Relaxed structures: In3AlAs2Sb2

In In3AlAs2Sb2, every As atom was replaced by N or P. Each began in the structure of In3AlAs2Sb2, and the atoms and the lattice relaxed within its symmetry.

In3AlAs2Sb2 (Pmm2), relaxed in r2SCAN+SOC:
{"group": "Pmm2", "cell": {"a": 4.394, "b": 4.417, "c": 12.436}, "sites": [["Al", "1d", 0.5, 0.5, 0.7324], ["As", "1b", 0, 0.5, 0.6297], ["As", "1c", 0.5, 0, 0.3878], ["In", "1a", 0, 0, 0.5084], ["In", "1a", 0, 0, 0.992], ["In", "1d", 0.5, 0.5, 0.2677], ["Sb", "1b", 0, 0.5, 0.1292], ["Sb", "1c", 0.5, 0, 0.8528]]}

In3AlN2Sb2 (Pmm2), unstable to distortion according to a learned potential, relaxed in r2SCAN:
{"group": "Pmm2", "cell": {"a": 3.622, "b": 4.199, "c": 11.742}, "sites": [["Al", "1d", 0.5, 0.5, 0.6733], ["In", "1a", 0, 0, 0.5179], ["In", "1a", 0, 0, 0.994], ["In", "1d", 0.5, 0.5, 0.3362], ["N", "1b", 0, 0.5, 0.6065], ["N", "1c", 0.5, 0, 0.4159], ["Sb", "1b", 0, 0.5, 0.1449], ["Sb", "1c", 0.5, 0, 0.8114]]}

In3AlN2Sb2 (Pmm2), unstable to distortion according to a learned potential, relaxed in PBEsol:
{"group": "Pmm2", "cell": {"a": 3.596, "b": 4.195, "c": 11.682}, "sites": [["Al", "1d", 0.5, 0.5, 0.6723], ["In", "1a", 0, 0, 0.5191], ["In", "1a", 0, 0, 0.9941], ["In", "1d", 0.5, 0.5, 0.3373], ["N", "1b", 0, 0.5, 0.6059], ["N", "1c", 0.5, 0, 0.4156], ["Sb", "1b", 0, 0.5, 0.1452], ["Sb", "1c", 0.5, 0, 0.8105]]}

In3AlN2Sb2 (Pmm2), unstable to distortion according to a learned potential, relaxed in r2SCAN+SOC:
{"group": "Pmm2", "cell": {"a": 3.619, "b": 4.195, "c": 11.758}, "sites": [["Al", "1d", 0.5, 0.5, 0.6735], ["In", "1a", 0, 0, 0.5175], ["In", "1a", 0, 0, 0.994], ["In", "1d", 0.5, 0.5, 0.3361], ["N", "1b", 0, 0.5, 0.6068], ["N", "1c", 0.5, 0, 0.4156], ["Sb", "1b", 0, 0.5, 0.145], ["Sb", "1c", 0.5, 0, 0.8116]]}

In3AlP2Sb2 (Pmm2), relaxed in r2SCAN+SOC:
{"group": "Pmm2", "cell": {"a": 4.312, "b": 4.348, "c": 12.236}, "sites": [["Al", "1d", 0.5, 0.5, 0.7241], ["In", "1a", 0, 0, 0.5087], ["In", "1a", 0, 0, 0.9919], ["In", "1d", 0.5, 0.5, 0.2763], ["P", "1b", 0, 0.5, 0.6257], ["P", "1c", 0.5, 0, 0.3921], ["Sb", "1b", 0, 0.5, 0.1331], ["Sb", "1c", 0.5, 0, 0.8482]]}

In3AlP2Sb2 (Pmm2), held on the lattice of In3AlAs2Sb2, relaxed in r2SCAN:
{"group": "Pmm2", "cell": {"a": 4.396, "b": 4.418, "c": 12.437}, "sites": [["Al", "1d", 0.5, 0.5, 0.7246], ["In", "1a", 0, 0, 0.5084], ["In", "1a", 0, 0, 0.9919], ["In", "1d", 0.5, 0.5, 0.2757], ["P", "1b", 0, 0.5, 0.6256], ["P", "1c", 0.5, 0, 0.392], ["Sb", "1b", 0, 0.5, 0.1331], ["Sb", "1c", 0.5, 0, 0.8488]]}

In3AlP2Sb2 (Pmm2), held on the lattice of In3AlAs2Sb2, relaxed in PBEsol:
{"group": "Pmm2", "cell": {"a": 4.377, "b": 4.408, "c": 12.385}, "sites": [["Al", "1d", 0.5, 0.5, 0.724], ["In", "1a", 0, 0, 0.5085], ["In", "1a", 0, 0, 0.9921], ["In", "1d", 0.5, 0.5, 0.2764], ["P", "1b", 0, 0.5, 0.6251], ["P", "1c", 0.5, 0, 0.392], ["Sb", "1b", 0, 0.5, 0.1331], ["Sb", "1c", 0.5, 0, 0.8487]]}

In3AlP2Sb2 (Pmm2), held on the lattice of In3AlAs2Sb2, relaxed in r2SCAN+SOC:
{"group": "Pmm2", "cell": {"a": 4.394, "b": 4.417, "c": 12.436}, "sites": [["Al", "1d", 0.5, 0.5, 0.7246], ["In", "1a", 0, 0, 0.5084], ["In", "1a", 0, 0, 0.9919], ["In", "1d", 0.5, 0.5, 0.2757], ["P", "1b", 0, 0.5, 0.6255], ["P", "1c", 0.5, 0, 0.392], ["Sb", "1b", 0, 0.5, 0.1331], ["Sb", "1c", 0.5, 0, 0.8488]]}
